Relaxed structures: In3PAsSb

Films of In3PAsSb with (100) faces were cut to different thicknesses. Each has the bulk's composition, and bare surfaces. Indices refer to the conventional cell of the ordered crystal (Imm2). On the tetragonal axes of the simpler crystal in which P and As aren't told apart, (100) is of the type {100}. The in-plane lattice was held at the bulk's, and all atoms relaxed.

The (100) surface of In3PAsSb (Imm2), 4.3 Å film, relaxed in LDA (GPAW):
12
Lattice="18.2108 0 0 0 4.3081 0 0 0 15.1584" pbc="T T F"
Sb 1.999 0 5.448
As 13.543 0 6.238
In 2.932 2.154 6.862
In 14.797 2.154 6.964
In 17.981 0 7.051
P 7.933 0 7.199
P 17.039 2.154 7.959
In 8.876 2.154 8.108
In 5.692 0 8.194
In 12.037 0 8.296
As 4.437 2.154 8.92
Sb 11.105 2.154 9.71

The (100) surface of In3PAsSb (Imm2), 6.5 Å film, relaxed in LDA (GPAW):
18
Lattice="18.2108 0 0 0 4.3081 0 0 0 17.3168" pbc="T T F"
Sb 1.392 0 6.104
As 13.794 0 6.276
P 7.455 0 6.372
In 2.862 2.154 6.901
In 8.69 2.154 6.883
In 15.089 2.154 6.934
In 0.165 0 8.658
In 6.311 0 8.658
In 12.628 0 8.658
As 4.78 2.154 8.658
Sb 10.856 2.154 8.658
P 16.935 2.154 8.658
In 2.862 2.154 10.416
In 8.69 2.154 10.434
In 15.089 2.154 10.383
P 7.455 0 10.944
As 13.794 0 11.041
Sb 1.392 0 11.213

The (100) surface of In3PAsSb (Imm2), 8.6 Å film, relaxed in LDA (GPAW):
24
Lattice="18.2108 0 0 0 4.3081 0 0 0 19.4752" pbc="T T F"
Sb 1.411 0 6.228
As 14.008 0 6.162
P 7.263 0 6.332
In 8.485 2.154 6.849
In 15.147 2.154 7.074
In 2.786 2.154 7.2
In 12.463 0 8.27
Sb 10.745 2.154 8.428
In 6.178 0 8.617
In 0.081 0 8.691
As 4.702 2.154 8.913
P 16.891 2.154 8.86
P 7.785 0 10.616
As 13.807 0 10.563
In 9.186 2.154 10.784
In 15.284 2.154 10.858
Sb 1.64 0 11.047
In 3.357 2.154 11.205
In 11.892 0 12.276
In 6.042 0 12.401
In 17.59 0 12.626
P 16.369 2.154 13.143
Sb 10.516 2.154 13.247
As 4.902 2.154 13.314
